Orthorhombic Sr2PdAuZn2 from first principles

Sr2PdAuZn2 was modelled from SrPdZn (Pnma) by replacing 50% of the Pd by Au in an ordered pattern.

How was it computed?
Structure relaxed by r2SCAN in a DFT program. Relaxed separately: the hybrid HSE06, PBEsol and the machine-learned potential PET-OMat-S.

Computing times, on virtual CPUs of a shared AMD EPYC server
Method | k-points | One run
r2SCAN | 4×7×4 | 3.3 min on 1 CPU
PBEsol | 4×7×4 | 3.4 min on 1 CPU
r2SCAN+D3(BJ) | 4×7×4 | 2 min on 1 CPU
HSE06 | 4×7×4 | 2.5 min on 8 CPUs
PET-OMat-S | n/a | under 1 s on 1 CPU
One run is the wall time to compute the 12-atom cell from scratch, at fixed geometry with those k-points, plus any analysis of its bands, orbitals and charges, which differs between methods.

r2SCAN: This metal's shear constants change too much with the k-mesh or smearing to give. HSE06 tends to make a metal's bands too wide and its moments too large, so a GGA is often nearer to measurement. The density of states is a broadened average over interpolated bands, and can be 20% or more from the value at the Fermi level itself.

Where are the atoms?
The crystal is orthorhombic (Pmc21). Its primitive cell in extended XYZ format, in Å:
12
Lattice="7.4922 0 0 0 4.6609 0 0 0 7.8682" pbc="T T T"
Zn 5.031 1.165 0.703
Zn 2.413 3.496 7.28
Zn 6.159 3.496 4.522
Zn 1.285 1.165 3.231
Sr 3.787 1.165 5.479
Sr 3.702 3.496 2.368
Sr 7.448 3.496 1.566
Sr 0.041 1.165 6.323
Pd 6.055 1.165 3.21
Pd 2.309 1.165 0.724
Au 1.489 3.496 4.655
Au 5.235 3.496 7.147

What does the calculation predict?
Formation energy (eV/atom): r2SCAN gives −0.587, HSE06 gives −0.578, PBEsol gives −0.538, PET-OMat-S gives −0.575
Volume per atom (Å³): r2SCAN gives 22.90, HSE06 gives 23.57, PBEsol gives 22.16, PET-OMat-S gives 23.69
Bulk modulus (GPa): r2SCAN gives 57, PBEsol gives 60, PET-OMat-S gives 49
Density of states within 0.4 eV of E_F (states/eV per atom): r2SCAN gives 0.49, HSE06 gives 0.43, PBEsol gives 0.50

It has no band gap in r2SCAN. It has none in HSE06 either.

What is known of its stability?
At 0 K, PBEsol finds no imaginary vibration at the zone centre. Its r2SCAN energy of mixing from SrPdZn and SrAuZn in the Pnma structure is +4 meV/atom.